Relaxed structures: Li12As2BiP

A uniaxial stress strained Li12As2BiP along [010]. Positive strain is tensile. Indices refer to the conventional cell of the ordered crystal (Imm2). On the hexagonal axes of the simpler crystal in which P and Bi aren't told apart, [010] is of the type <0001>. The atoms and the rest of the lattice relaxed, so that the only stress is the imposed one.

Li12As2BiP (Imm2), relaxed in r2SCAN (VASP):
{"group": "Imm2", "cell": {"a": 4.417, "b": 15.776, "c": 7.666}, "sites": [["As", "4d", 0, 0.2527, 0.3321], ["Bi", "2b", 0, 0.5, 0.6691], ["Li", "2a", 0, 0, 0.978], ["Li", "2b", 0, 0.5, 0.0182], ["Li", "4d", 0, 0.0856, 0.3438], ["Li", "4d", 0, 0.163, 0.6705], ["Li", "4d", 0, 0.2478, 0.9991], ["Li", "4d", 0, 0.3244, 0.6647], ["Li", "4d", 0, 0.4168, 0.3257], ["P", "2a", 0, 0, 0.6628]]}

Li12As2BiP (Imm2), relaxed in PBEsol (GPAW):
{"group": "Imm2", "cell": {"a": 4.429, "b": 15.789, "c": 7.688}, "sites": [["As", "4d", 0, 0.2523, 0.6678], ["Bi", "2b", 0, 0.5, 0.3309], ["Li", "2a", 0, 0, 0.0228], ["Li", "2b", 0, 0.5, 0.9818], ["Li", "4d", 0, 0.0855, 0.6568], ["Li", "4d", 0, 0.1621, 0.3286], ["Li", "4d", 0, 0.2499, 0.0006], ["Li", "4d", 0, 0.3243, 0.3363], ["Li", "4d", 0, 0.4163, 0.6732], ["P", "2a", 0, 0, 0.3379]]}

Li12As2BiP (Imm2), -1.2% uniaxial strain along [010], relaxed in r2SCAN (VASP):
{"group": "Imm2", "cell": {"a": 4.418, "b": 15.589, "c": 7.668}, "sites": [["As", "4d", 0, 0.2524, 0.332], ["Bi", "2b", 0, 0.5, 0.6693], ["Li", "2a", 0, 0, 0.9785], ["Li", "2b", 0, 0.5, 0.0183], ["Li", "4d", 0, 0.0855, 0.3439], ["Li", "4d", 0, 0.1631, 0.6703], ["Li", "4d", 0, 0.248, 0.999], ["Li", "4d", 0, 0.3243, 0.6642], ["Li", "4d", 0, 0.4166, 0.326], ["P", "2a", 0, 0, 0.6631]]}

Li12As2BiP (Imm2), -1.2% uniaxial strain along [010], relaxed in PBEsol (GPAW):
{"group": "Imm2", "cell": {"a": 4.43, "b": 15.6, "c": 7.69}, "sites": [["As", "4d", 0, 0.2523, 0.3323], ["Bi", "2b", 0, 0.5, 0.6691], ["Li", "2a", 0, 0, 0.9774], ["Li", "2b", 0, 0.5, 0.018], ["Li", "4d", 0, 0.0855, 0.3433], ["Li", "4d", 0, 0.1619, 0.6713], ["Li", "4d", 0, 0.2498, 0.9994], ["Li", "4d", 0, 0.3241, 0.6637], ["Li", "4d", 0, 0.4163, 0.3267], ["P", "2a", 0, 0, 0.6621]]}

Li12As2BiP (Imm2), -2.4% uniaxial strain along [010], relaxed in r2SCAN (VASP):
{"group": "Imm2", "cell": {"a": 4.421, "b": 15.399, "c": 7.671}, "sites": [["As", "4d", 0, 0.2523, 0.6674], ["Bi", "2b", 0, 0.5, 0.331], ["Li", "2a", 0, 0, 0.0217], ["Li", "2b", 0, 0.5, 0.9822], ["Li", "4d", 0, 0.0854, 0.6567], ["Li", "4d", 0, 0.1619, 0.3304], ["Li", "4d", 0, 0.248, 0.0005], ["Li", "4d", 0, 0.3238, 0.3349], ["Li", "4d", 0, 0.4165, 0.674], ["P", "2a", 0, 0, 0.3371]]}

Li12As2BiP (Imm2), -2.4% uniaxial strain along [010], relaxed in PBEsol (GPAW):
{"group": "Imm2", "cell": {"a": 4.432, "b": 15.411, "c": 7.693}, "sites": [["As", "4d", 0, 0.2522, 0.3323], ["Bi", "2b", 0, 0.5, 0.669], ["Li", "2a", 0, 0, 0.9775], ["Li", "2b", 0, 0.5, 0.0178], ["Li", "4d", 0, 0.0855, 0.3434], ["Li", "4d", 0, 0.1618, 0.6712], ["Li", "4d", 0, 0.2496, 0.9994], ["Li", "4d", 0, 0.324, 0.6638], ["Li", "4d", 0, 0.4164, 0.3266], ["P", "2a", 0, 0, 0.6621]]}

Li12As2BiP (Imm2), -3.6% uniaxial strain along [010], relaxed in r2SCAN (VASP):
{"group": "Imm2", "cell": {"a": 4.421, "b": 15.21, "c": 7.671}, "sites": [["As", "4d", 0, 0.2522, 0.3326], ["Bi", "2b", 0, 0.5, 0.6688], ["Li", "2a", 0, 0, 0.978], ["Li", "2b", 0, 0.5, 0.0176], ["Li", "4d", 0, 0.0851, 0.3437], ["Li", "4d", 0, 0.1619, 0.6704], ["Li", "4d", 0, 0.2482, 0.9996], ["Li", "4d", 0, 0.3238, 0.6645], ["Li", "4d", 0, 0.4164, 0.3257], ["P", "2a", 0, 0, 0.6626]]}

Li12As2BiP (Imm2), -3.6% uniaxial strain along [010], relaxed in PBEsol (GPAW):
{"group": "Imm2", "cell": {"a": 4.433, "b": 15.221, "c": 7.695}, "sites": [["As", "4d", 0, 0.2521, 0.3323], ["Bi", "2b", 0, 0.5, 0.669], ["Li", "2a", 0, 0, 0.9777], ["Li", "2b", 0, 0.5, 0.0176], ["Li", "4d", 0, 0.0854, 0.3436], ["Li", "4d", 0, 0.1618, 0.6712], ["Li", "4d", 0, 0.2495, 0.9994], ["Li", "4d", 0, 0.3238, 0.6638], ["Li", "4d", 0, 0.4165, 0.3265], ["P", "2a", 0, 0, 0.6621]]}

Li12As2BiP (Imm2), -3.6% uniaxial strain along [010], other dimensions held, relaxed in r2SCAN (VASP):
{"group": "Imm2", "cell": {"a": 4.418, "b": 15.21, "c": 7.669}, "sites": [["As", "4d", 0, 0.2522, 0.3323], ["Bi", "2b", 0, 0.5, 0.6689], ["Li", "2a", 0, 0, 0.9781], ["Li", "2b", 0, 0.5, 0.0177], ["Li", "4d", 0, 0.0851, 0.3438], ["Li", "4d", 0, 0.1619, 0.6704], ["Li", "4d", 0, 0.248, 0.9992], ["Li", "4d", 0, 0.3238, 0.6647], ["Li", "4d", 0, 0.4164, 0.3259], ["P", "2a", 0, 0, 0.6628]]}

Li12As2BiP (Imm2), -3.6% uniaxial strain along [010], other dimensions held, relaxed in PBEsol (GPAW):
{"group": "Imm2", "cell": {"a": 4.429, "b": 15.221, "c": 7.688}, "sites": [["As", "4d", 0, 0.2521, 0.6677], ["Bi", "2b", 0, 0.5, 0.331], ["Li", "2a", 0, 0, 0.0223], ["Li", "2b", 0, 0.5, 0.9824], ["Li", "4d", 0, 0.0854, 0.6564], ["Li", "4d", 0, 0.1619, 0.3289], ["Li", "4d", 0, 0.2494, 0.0005], ["Li", "4d", 0, 0.3238, 0.3361], ["Li", "4d", 0, 0.4166, 0.6736], ["P", "2a", 0, 0, 0.3379]]}
